NbIrB3 (Cmcm)

The starting structure is a calculated one from the Alexandria database (agm005828829).

The geometry is from r2SCAN (VASP, 520 eV cutoff) under symmetry constraints. Values from the machine-learned potential PET-MAD-S 1.6 follow a separate relaxation.

Computing times, on virtual CPUs of a shared Intel Xeon server
Method | k-points | One run
r2SCAN (VASP) | 10×10×10 | not given
r2SCAN (GPAW) | 10×10×10 | 9.7 min on 8 CPUs
mBEEF (VASP) | 10×10×10 | not given
PET-MAD-S 1.6 | n/a | under 1 s on 1 CPU
One run is the wall time to compute the 10-atom cell from scratch, at fixed geometry with those k-points, plus any analysis of its bands, orbitals and charges, which differs between methods.

The density of states is a broadened average over interpolated bands, and can be 20% or more from the value at the Fermi level itself.

data_NbIrB3
_symmetry_space_group_name_H-M 'Cmcm'
_symmetry_Int_Tables_number 63
_cell_length_a 3.314
_cell_length_b 18.31
_cell_length_c 3.168
_cell_angle_alpha 90
_cell_angle_beta 90
_cell_angle_gamma 90
loop_
_atom_site_label
_atom_site_fract_x
_atom_site_fract_y
_atom_site_fract_z
B1 0 0.6237 0.25
B2 0 0.5248 0.25
B3 0 0.3224 0.25
Nb1 0 0.0733 0.75
Ir1 0 0.203 0.25

Method | Formation energy (eV/atom) | Volume per atom (Å³) | Bulk modulus (GPa) | Density of states at E_F (states/eV per atom)
r2SCAN | −0.525 | 9.61 | n/a | 0.25
PET-MAD-S 1.6 | −0.520 | 9.55 | 275 | n/a

It has no band gap in r2SCAN, and the states at the Fermi level are mainly Nb d and Ir d.

At 0 K, PET-MAD-S 1.6 finds no imaginary vibration in a supercell of 40 atoms.